Relaxed structures: Cd7ZnS7Te

In Cd7ZnS7Te, one Cd atom in 21 (site 4 of 7) was replaced by Ga or In. All runs used one cell of 48 atoms, in which the atoms and the lattice relaxed.

Cd7ZnS7Te (R3m), relaxed in SG4 (VASP):
{"group": "R3m", "cell": {"a": 4.127, "c": 81.718}, "sites": [["Cd", "3a", 0, 0, 0.0012], ["Cd", "3a", 0, 0, 0.2521], ["Cd", "3a", 0, 0, 0.3757], ["Cd", "3a", 0, 0, 0.4934], ["Cd", "3a", 0, 0, 0.6267], ["Cd", "3a", 0, 0, 0.7502], ["Cd", "3a", 0, 0, 0.8775], ["S", "3a", 0, 0, 0.0938], ["S", "3a", 0, 0, 0.2212], ["S", "3a", 0, 0, 0.3448], ["S", "3a", 0, 0, 0.4629], ["S", "3a", 0, 0, 0.5957], ["S", "3a", 0, 0, 0.7194], ["S", "3a", 0, 0, 0.9703], ["Te", "3a", 0, 0, 0.8432], ["Zn", "3a", 0, 0, 0.1222]]}

Cd7ZnS7Te (R3m), relaxed in r2SCAN+D3(BJ) (our DFT code):
{"group": "R3m", "cell": {"a": 4.141, "c": 81.829}, "sites": [["Cd", "3a", 0, 0, 0.1227], ["Cd", "3a", 0, 0, 0.2497], ["Cd", "3a", 0, 0, 0.3734], ["Cd", "3a", 0, 0, 0.5064], ["Cd", "3a", 0, 0, 0.6243], ["Cd", "3a", 0, 0, 0.748], ["Cd", "3a", 0, 0, 0.9988], ["S", "3a", 0, 0, 0.0297], ["S", "3a", 0, 0, 0.2806], ["S", "3a", 0, 0, 0.4043], ["S", "3a", 0, 0, 0.5371], ["S", "3a", 0, 0, 0.6552], ["S", "3a", 0, 0, 0.7789], ["S", "3a", 0, 0, 0.9062], ["Te", "3a", 0, 0, 0.1569], ["Zn", "3a", 0, 0, 0.8779]]}

Cd7ZnS7Te (R3m), relaxed in HSE06 (our DFT code):
{"group": "R3m", "cell": {"a": 4.173, "c": 82.328}, "sites": [["Cd", "3a", 0, 0, 0.1226], ["Cd", "3a", 0, 0, 0.2498], ["Cd", "3a", 0, 0, 0.3734], ["Cd", "3a", 0, 0, 0.5061], ["Cd", "3a", 0, 0, 0.6243], ["Cd", "3a", 0, 0, 0.7479], ["Cd", "3a", 0, 0, 0.9989], ["S", "3a", 0, 0, 0.0298], ["S", "3a", 0, 0, 0.2807], ["S", "3a", 0, 0, 0.4043], ["S", "3a", 0, 0, 0.5369], ["S", "3a", 0, 0, 0.6552], ["S", "3a", 0, 0, 0.7789], ["S", "3a", 0, 0, 0.9063], ["Te", "3a", 0, 0, 0.1568], ["Zn", "3a", 0, 0, 0.8779]]}

Ga substituting for Cd (site 4 of 7) in Cd7ZnS7Te (R3m), 1 in 21, relaxed in r2SCAN (our DFT code):
48
Lattice="-0.0004 -7.2101 0.0002 6.2436 -3.6048 0.0005 -2.0796 1.2007 27.3718" pbc="T T T"
S 4.161 -7.209 2.472
S 2.08 -3.604 2.458
S -0.001 0.001 2.458
Cd 0.003 -4.809 3.295
Cd 4.161 -4.801 3.296
Cd 2.076 -1.203 3.296
S 0.016 -4.816 5.859
S 4.161 -4.786 5.859
S 2.063 -1.211 5.859
Cd 4.161 -9.589 6.68
Cd 2.101 -6.02 6.68
Cd -0.022 -2.415 6.679
S 4.162 -9.455 9.27
S 2.218 -6.087 9.27
S -0.137 -2.483 9.27
Ga 4.162 -7.21 10.028
Cd 2.081 -3.605 10.081
Cd 0 0 10.081
Te 4.164 -7.211 12.708
Te 2.083 -3.606 12.889
Te 0.002 -0.001 12.889
Cd 2.115 -8.394 14.189
Cd -0.03 -4.79 14.189
Cd 4.164 -4.845 14.189
S 2.093 -8.407 16.703
S -0.008 -4.802 16.703
S 4.164 -4.819 16.703
Zn 4.164 -9.614 17.336
Zn 2.084 -6.01 17.336
Zn 0.001 -2.405 17.336
S 2.081 -6.008 19.657
S 0.005 -2.403 19.657
S 4.165 -2.407 19.657
Cd 4.165 -7.211 20.5
Cd 2.083 -3.606 20.507
Cd 0.002 -0.001 20.507
S 4.164 -7.211 23.04
S 2.083 -3.605 23.046
S 0.001 -0.001 23.046
Cd 2.084 -8.411 23.894
Cd 0.001 -4.808 23.894
Cd 4.163 -4.809 23.894
S 2.082 -8.41 26.44
S 0.002 -4.808 26.44
S 4.161 -4.808 26.44
Cd 2.082 -6.009 27.289
Cd 0.001 -2.404 27.277
Cd 4.163 -2.404 27.278

Ga substituting for Cd (site 4 of 7) in Cd7ZnS7Te (R3m), 1 in 21, relaxed in PBEsol (our DFT code):
48
Lattice="-0.0005 -7.1444 0.0004 6.1865 -3.5718 0.0009 -2.0593 1.189 27.1335" pbc="T T T"
S 2.061 -3.571 2.436
S -0.001 0.001 2.436
S 4.123 -7.143 2.45
Cd 0.002 -4.765 3.265
Cd 4.123 -4.757 3.266
Cd 2.057 -1.192 3.266
S 0.016 -4.772 5.805
S 4.123 -4.742 5.806
S 2.043 -1.2 5.806
Cd 4.123 -9.501 6.619
Cd 2.081 -5.965 6.619
Cd -0.022 -2.393 6.618
S 4.123 -9.384 9.185
S 2.183 -6.024 9.185
S -0.123 -2.452 9.184
Ga 4.124 -7.144 9.943
Cd 2.062 -3.572 9.993
Cd 0 0 9.992
Te 4.128 -7.147 12.607
Te 2.066 -3.574 12.773
Te 0.004 -0.002 12.773
Cd 2.094 -8.321 14.07
Cd 4.128 -4.798 14.07
Cd -0.024 -4.75 14.07
S 2.075 -8.331 16.559
S -0.007 -4.759 16.559
S 4.128 -4.776 16.559
Zn 2.065 -5.955 17.179
Zn 0.004 -2.383 17.178
Zn 4.128 -2.384 17.178
S 2.063 -5.954 19.49
S 0.006 -2.382 19.489
S 4.128 -2.386 19.49
Cd 4.128 -7.146 20.325
Cd 2.065 -3.574 20.333
Cd 0.003 -0.002 20.333
S 4.127 -7.146 22.843
S 2.065 -3.573 22.849
S 0.002 -0.002 22.849
Cd 2.066 -8.335 23.689
Cd 0.002 -4.764 23.688
Cd 4.126 -4.766 23.689
S 2.064 -8.334 26.212
S 0.003 -4.765 26.211
S 4.124 -4.765 26.212
Cd 0.002 -2.382 27.041
Cd 4.126 -2.383 27.041
Cd 2.064 -5.955 27.053

Ga substituting for Cd (site 4 of 7) in Cd7ZnS7Te (R3m), 1 in 21, relaxed in SG4 (VASP):
48
Lattice="-0.0005 -7.1488 0.0004 6.1903 -3.574 0.0008 -2.0609 1.1899 27.1745" pbc="T T T"
S 2.063 -3.574 2.439
S -0.001 0 2.439
S 4.126 -7.148 2.454
Cd 0.004 -4.768 3.273
Cd 4.126 -4.761 3.274
Cd 2.059 -1.193 3.274
S 0.018 -4.776 5.817
S 4.126 -4.744 5.818
S 2.045 -1.202 5.817
Cd 4.126 -9.506 6.635
Cd 2.084 -5.969 6.635
Cd -0.022 -2.396 6.634
S 4.126 -9.384 9.204
S 2.189 -6.03 9.204
S -0.128 -2.456 9.203
Ga 4.126 -7.148 9.954
Cd 2.063 -3.574 10.015
Cd -0.001 0 10.015
Te 4.13 -7.15 12.616
Te 2.066 -3.576 12.797
Te 0.003 -0.002 12.796
Cd 2.1 -8.322 14.097
Cd 4.13 -4.807 14.097
Cd -0.03 -4.748 14.097
S 2.075 -8.336 16.59
S -0.008 -4.762 16.59
S 4.129 -4.778 16.59
Zn 2.065 -5.958 17.2
Zn 0.003 -2.384 17.199
Zn 4.129 -2.385 17.199
S 2.063 -5.957 19.512
S 0.005 -2.383 19.511
S 4.129 -2.387 19.512
Cd 4.13 -7.15 20.349
Cd 2.066 -3.576 20.358
Cd 0.003 -0.002 20.358
S 4.13 -7.15 22.871
S 2.066 -3.575 22.878
S 0.001 -0.002 22.878
Cd 2.067 -8.339 23.721
Cd 0.002 -4.767 23.721
Cd 4.128 -4.769 23.721
S 2.065 -8.339 26.248
S 0.003 -4.768 26.248
S 4.127 -4.768 26.248
Cd 2.065 -5.958 27.093
Cd 0.002 -2.384 27.081
Cd 4.129 -2.384 27.081

Ga substituting for Cd (site 4 of 7) in Cd7ZnS7Te (R3m), 1 in 21, relaxed in r2SCAN+D3(BJ) (our DFT code):
48
Lattice="-0.0004 -7.1698 0.0003 6.2086 -3.5846 0.0005 -2.0678 1.1938 27.2365" pbc="T T T"
S 2.069 -3.584 2.446
S -0.001 0 2.445
S 4.138 -7.169 2.46
Cd 0.003 -4.782 3.28
Cd 4.138 -4.775 3.28
Cd 2.065 -1.197 3.28
S 0.017 -4.79 5.829
S 4.139 -4.76 5.83
S 2.052 -1.204 5.83
Cd 4.138 -9.536 6.649
Cd 2.089 -5.986 6.648
Cd -0.02 -2.401 6.648
S 4.139 -9.404 9.224
S 2.204 -6.052 9.224
S -0.134 -2.468 9.224
Ga 4.139 -7.17 9.979
Cd 2.07 -3.585 10.03
Cd 0 0 10.03
Te 4.141 -7.171 12.641
Te 2.071 -3.586 12.822
Te 0.002 -0.001 12.822
Cd 2.105 -8.346 14.124
Cd -0.032 -4.762 14.124
Cd 4.141 -4.82 14.124
S 2.081 -8.36 16.626
S -0.008 -4.775 16.626
S 4.141 -4.792 16.626
Zn 2.07 -5.975 17.246
Zn 0.002 -2.391 17.245
Zn 4.141 -2.392 17.246
S 2.069 -5.974 19.559
S 0.004 -2.389 19.558
S 4.141 -2.394 19.559
Cd 4.141 -7.171 20.397
Cd 2.071 -3.586 20.405
Cd 0.002 -0.001 20.405
S 4.141 -7.171 22.925
S 2.071 -3.585 22.931
S 0.001 -0.001 22.931
Cd 2.072 -8.364 23.776
Cd 0.001 -4.781 23.776
Cd 4.14 -4.783 23.776
S 2.071 -8.363 26.309
S 0.003 -4.781 26.309
S 4.138 -4.782 26.309
Cd 0.001 -2.39 27.142
Cd 4.14 -2.391 27.143
Cd 2.07 -5.975 27.155

Ga substituting for Cd (site 4 of 7) in Cd7ZnS7Te (R3m), 1 in 21, relaxed in HSE06 (our DFT code):
48
Lattice="0.0001 -7.2257 0 6.2577 -3.6129 0 -2.086 1.2043 27.4143" pbc="T T T"
S 4.171 -7.225 2.477
S 2.085 -3.612 2.465
S -0.001 0 2.466
Cd 0.003 -4.819 3.299
Cd 4.171 -4.813 3.299
Cd 2.082 -1.206 3.299
S 0.016 -4.827 5.869
S 4.171 -4.797 5.869
S 2.068 -1.214 5.869
Cd 4.171 -9.609 6.686
Cd 2.106 -6.033 6.685
Cd -0.022 -2.42 6.686
S 4.172 -9.476 9.285
S 2.223 -6.101 9.285
S -0.138 -2.488 9.285
Ga 4.172 -7.226 10.041
Cd 2.086 -3.613 10.095
Cd 0 0 10.095
Te 4.172 -7.226 12.73
Te 2.086 -3.613 12.903
Te 0 0 12.903
Cd 2.114 -8.414 14.194
Cd -0.027 -4.802 14.194
Cd 4.172 -4.849 14.194
S 2.096 -8.425 16.71
S -0.009 -4.812 16.71
S 4.172 -4.829 16.71
Zn 4.172 -9.633 17.363
Zn 2.088 -6.022 17.363
Zn -0.001 -2.41 17.363
S 2.084 -6.021 19.699
S 0.003 -2.408 19.698
S 4.172 -2.411 19.698
Cd 4.172 -7.226 20.541
Cd 2.086 -3.613 20.546
Cd 0 0 20.546
S 4.172 -7.226 23.085
S 2.086 -3.612 23.089
S 0 0 23.089
Cd 2.087 -8.429 23.936
Cd 0 -4.817 23.936
Cd 4.171 -4.818 23.936
S 2.086 -8.428 26.486
S 0.001 -4.818 26.486
S 4.17 -4.818 26.486
Cd 2.085 -6.021 27.332
Cd 0 -2.408 27.322
Cd 4.171 -2.409 27.322

In substituting for Cd (site 4 of 7) in Cd7ZnS7Te (R3m), 1 in 21, relaxed in r2SCAN (our DFT code):
48
Lattice="-0.0004 -7.2319 0.0003 6.2624 -3.6156 0.0006 -2.0856 1.2041 27.4694" pbc="T T T"
S 4.174 -7.231 2.441
S 2.086 -3.615 2.44
S -0.001 0.001 2.44
Cd -0.001 -4.821 3.264
Cd 4.174 -4.82 3.264
Cd 2.086 -1.205 3.264
S 0 -4.822 5.827
S 4.174 -4.819 5.827
S 2.085 -1.206 5.827
Cd 4.174 -9.64 6.637
Cd 2.088 -6.027 6.637
Cd -0.003 -2.411 6.637
S 4.175 -9.626 9.225
S 2.101 -6.035 9.225
S -0.014 -2.419 9.225
In 4.175 -7.232 10.129
Cd 2.087 -3.616 10.114
Cd 0 0 10.113
Te 2.09 -3.617 12.931
Te 0.002 -0.001 12.931
Te 4.177 -7.233 12.982
Cd 0.032 -4.84 14.298
Cd 4.177 -4.788 14.298
Cd 2.06 -1.224 14.298
S 0.004 -4.824 16.812
S 4.177 -4.82 16.812
S 2.088 -1.208 16.812
Zn 2.089 -6.027 17.439
Zn 0.003 -2.411 17.439
Zn 4.177 -2.413 17.439
S 4.177 -9.643 19.761
S 2.09 -6.028 19.76
S 0.001 -2.412 19.76
Cd 4.177 -7.233 20.599
Cd 2.09 -3.617 20.597
Cd 0.002 -0.001 20.596
S 4.177 -7.233 23.139
S 2.089 -3.617 23.137
S 0.002 -0.001 23.137
Cd 0.002 -4.823 23.978
Cd 4.177 -4.822 23.978
Cd 2.089 -1.206 23.978
S 0.001 -4.822 26.525
S 4.176 -4.822 26.525
S 2.089 -1.206 26.525
Cd 2.089 -6.027 27.357
Cd 0.001 -2.411 27.356
Cd 4.176 -2.411 27.356

In substituting for Cd (site 4 of 7) in Cd7ZnS7Te (R3m), 1 in 21, relaxed in PBEsol (our DFT code):
48
Lattice="-0.0005 -7.1657 0.0005 6.205 -3.5824 0.001 -2.065 1.1922 27.2231" pbc="T T T"
S 4.135 -7.165 2.422
S 2.067 -3.582 2.419
S -0.001 0.001 2.419
Cd -0.001 -4.777 3.235
Cd 4.135 -4.776 3.235
Cd 2.067 -1.194 3.235
S 0.001 -4.778 5.775
S 4.135 -4.773 5.775
S 2.064 -1.195 5.775
Cd 4.135 -9.549 6.577
Cd 2.071 -5.973 6.576
Cd -0.005 -2.39 6.576
S 4.136 -9.544 9.141
S 2.076 -5.976 9.141
S -0.009 -2.393 9.14
In 4.136 -7.165 10.04
Cd 2.068 -3.582 10.023
Cd 0 0 10.023
Te 2.072 -3.585 12.812
Te 0.004 -0.002 12.811
Te 4.141 -7.168 12.866
Cd 0.036 -4.798 14.172
Cd 4.141 -4.743 14.172
Cd 2.041 -1.215 14.172
S 0.004 -4.78 16.66
S 4.14 -4.778 16.66
S 2.071 -1.197 16.659
Zn 2.071 -5.973 17.274
Zn 0.004 -2.39 17.274
Zn 4.14 -2.391 17.274
S 2.072 -5.974 19.586
S 0.003 -2.391 19.585
S 4.14 -2.39 19.586
Cd 4.14 -7.167 20.418
Cd 2.072 -3.585 20.416
Cd 0.003 -0.002 20.415
S 4.139 -7.167 22.935
S 2.071 -3.584 22.933
S 0.003 -0.002 22.933
Cd 0.003 -4.779 23.765
Cd 4.139 -4.778 23.765
Cd 2.071 -1.196 23.765
S 0.002 -4.779 26.289
S 4.139 -4.778 26.29
S 2.071 -1.195 26.289
Cd 2.071 -5.973 27.114
Cd 0.002 -2.39 27.112
Cd 4.139 -2.39 27.112

In substituting for Cd (site 4 of 7) in Cd7ZnS7Te (R3m), 1 in 21, relaxed in SG4 (VASP):
48
Lattice="-0.0004 -7.1703 0.0003 6.209 -3.5848 0.0006 -2.0675 1.1937 27.2689" pbc="T T T"
S 4.139 -7.17 2.424
S 2.069 -3.585 2.421
S -0.001 0 2.421
Cd 0 -4.78 3.242
Cd 4.138 -4.779 3.242
Cd 2.068 -1.195 3.241
S 0.003 -4.782 5.786
S 4.139 -4.776 5.786
S 2.066 -1.196 5.785
Cd 4.139 -9.555 6.592
Cd 2.074 -5.978 6.593
Cd -0.005 -2.392 6.592
S 4.139 -9.546 9.16
S 2.081 -5.982 9.16
S -0.012 -2.397 9.159
Cd 2.069 -3.585 10.047
Cd 0 0 10.046
In 4.139 -7.17 10.059
Te 2.073 -3.587 12.836
Te 0.003 -0.002 12.835
Te 4.142 -7.172 12.886
Cd 0.034 -4.8 14.204
Cd 4.142 -4.746 14.204
Cd 2.042 -1.214 14.204
S 0.002 -4.782 16.695
S 4.141 -4.78 16.695
S 2.07 -1.196 16.695
Zn 2.071 -5.976 17.299
Zn 0.001 -2.391 17.298
Zn 4.141 -2.39 17.298
S 4.141 -9.561 19.612
S 2.072 -5.977 19.612
S 0.001 -2.392 19.611
Cd 4.141 -7.171 20.446
Cd 2.072 -3.586 20.443
Cd 0.002 -0.001 20.443
S 4.141 -7.171 22.968
S 2.071 -3.586 22.965
S 0.002 -0.001 22.965
Cd 0.002 -4.782 23.801
Cd 4.141 -4.781 23.801
Cd 2.071 -1.196 23.801
S 0.002 -4.781 26.329
S 4.14 -4.781 26.329
S 2.071 -1.196 26.329
Cd 2.071 -5.976 27.158
Cd 0.001 -2.391 27.156
Cd 4.141 -2.391 27.157

In substituting for Cd (site 4 of 7) in Cd7ZnS7Te (R3m), 1 in 21, relaxed in r2SCAN+D3(BJ) (our DFT code):
48
Lattice="-0.0004 -7.1913 0.0003 6.2273 -3.5953 0.0006 -2.0739 1.1973 27.3358" pbc="T T T"
S 4.151 -7.191 2.428
S 2.075 -3.595 2.427
S -0.001 0 2.427
Cd -0.001 -4.794 3.247
Cd 4.151 -4.793 3.248
Cd 2.075 -1.198 3.247
S 0.001 -4.795 5.797
S 4.151 -4.792 5.797
S 2.074 -1.199 5.797
Cd 4.151 -9.586 6.605
Cd 2.077 -5.993 6.605
Cd -0.002 -2.398 6.604
S 4.151 -9.573 9.178
S 2.088 -6 9.178
S -0.013 -2.405 9.178
In 4.151 -7.191 10.084
Cd 2.076 -3.596 10.064
Cd 0 0 10.064
Te 4.153 -7.192 12.922
Te 2.078 -3.597 12.864
Te 0.002 -0.001 12.864
Cd 0.034 -4.814 14.236
Cd 4.154 -4.758 14.236
Cd 2.046 -1.218 14.236
S 0.004 -4.796 16.736
S 4.153 -4.793 16.737
S 2.076 -1.201 16.736
Zn 2.077 -5.994 17.351
Zn 0.002 -2.398 17.35
Zn 4.153 -2.398 17.351
S 4.153 -9.588 19.664
S 2.078 -5.994 19.664
S 0.001 -2.399 19.663
Cd 4.153 -7.192 20.499
Cd 2.078 -3.597 20.496
Cd 0.002 -0.001 20.495
S 4.153 -7.192 23.027
S 2.077 -3.596 23.024
S 0.002 -0.001 23.024
Cd 0.002 -4.796 23.861
Cd 4.153 -4.794 23.861
Cd 2.077 -1.2 23.861
S 0.001 -4.795 26.395
S 4.153 -4.795 26.395
S 2.077 -1.199 26.395
Cd 2.077 -5.994 27.223
Cd 0.001 -2.398 27.222
Cd 4.153 -2.398 27.223

In substituting for Cd (site 4 of 7) in Cd7ZnS7Te (R3m), 1 in 21, relaxed in HSE06 (our DFT code):
48
Lattice="0.0001 -7.2465 0 6.2758 -3.6233 0 -2.0919 1.2077 27.5105" pbc="T T T"
S 4.183 -7.246 2.449
S 2.091 -3.623 2.448
S -0.001 0 2.448
Cd 0 -4.831 3.27
Cd 4.183 -4.83 3.27
Cd 2.091 -1.208 3.27
S 0.001 -4.832 5.839
S 4.183 -4.829 5.839
S 2.09 -1.208 5.839
Cd 4.183 -9.659 6.647
Cd 2.094 -6.04 6.647
Cd -0.003 -2.417 6.647
S 4.184 -9.64 9.244
S 2.111 -6.05 9.244
S -0.019 -2.426 9.244
In 4.184 -7.246 10.133
Cd 2.092 -3.623 10.127
Cd 0 0 10.127
Te 2.092 -3.624 12.947
Te 0.001 0 12.947
Te 4.185 -7.247 12.982
Cd 0.028 -4.847 14.3
Cd 4.184 -4.801 14.3
Cd 2.066 -1.224 14.3
S 0.002 -4.832 16.814
S 4.185 -4.83 16.814
S 2.091 -1.209 16.814
Zn 2.091 -6.038 17.464
Zn 0.002 -2.415 17.464
Zn 4.185 -2.418 17.464
S 2.093 -6.039 19.798
S 0 -2.416 19.798
S 4.184 -2.415 19.798
Cd 4.185 -7.247 20.637
Cd 2.093 -3.624 20.635
Cd 0.001 0 20.635
S 4.184 -7.247 23.18
S 2.092 -3.623 23.179
S 0 0 23.179
Cd 0 -4.831 24.019
Cd 4.184 -4.831 24.019
Cd 2.092 -1.208 24.019
S 0 -4.831 26.57
S 4.183 -4.831 26.57
S 2.092 -1.208 26.57
Cd 2.092 -6.039 27.401
Cd 0 -2.415 27.4
Cd 4.184 -2.415 27.4
